HfZr3Re8 (P3m1)

HfZr3Re8 was derived from HfRe2 (P63/mmc) by replacing 75% of the Hf by Zr in an ordered pattern.

Structure relaxed by r2SCAN in the program VASP. Also run on that structure: AM05 (VASP). Relaxed separately: PBEsol (GPAW) and the machine-learned potential PET-MAD-S 1.6.

Computing times, on virtual CPUs of a shared Intel Xeon server
Method | k-points | One run
r2SCAN (VASP) | 7×7×4 | not given
PBEsol (GPAW) | 7×7×4 | 2.7 min on 8 CPUs
AM05 (VASP) | 7×7×4 | not given
PET-MAD-S 1.6 | n/a | under 1 s on 1 CPU
One run is the wall time to compute the 12-atom cell from scratch, at fixed geometry with those k-points, plus any analysis of its bands, orbitals and charges, which differs between methods.

The density of states is a broadened average over interpolated bands, and can be 20% or more from the value at the Fermi level itself.

Formation energy (eV/atom): r2SCAN gives −0.437, PBEsol gives −0.356, PET-MAD-S 1.6 gives −0.417
Volume per atom (Å³): r2SCAN gives 17.27, PBEsol gives 17.00, PET-MAD-S 1.6 gives 17.38
Bulk modulus (GPa): PET-MAD-S 1.6 gives 152
Density of states within 0.4 eV of E_F (states/eV per atom): r2SCAN gives 0.84, PBEsol gives 0.92, AM05 gives 0.92

It has no band gap in r2SCAN, and the states at the Fermi level are mainly Re d.

At 0 K, PET-MAD-S 1.6 finds no imaginary vibration in a supercell of 48 atoms.

data_HfZr3Re8
_symmetry_space_group_name_H-M 'P3m1'
_symmetry_Int_Tables_number 156
_cell_length_a 5.265
_cell_length_b 5.265
_cell_length_c 8.632
_cell_angle_alpha 90
_cell_angle_beta 90
_cell_angle_gamma 120
loop_
_atom_site_label
_atom_site_fract_x
_atom_site_fract_y
_atom_site_fract_z
Hf1 0.3333 0.6667 0.0612
Zr1 0.6667 0.3333 0.5611
Zr2 0.6667 0.3333 0.939
Zr3 0.3333 0.6667 0.4377
Re1 0 0 0.0003
Re2 0 0 0.5005
Re3 0.3435 0.1717 0.2493
Re4 0.1719 0.3437 0.7507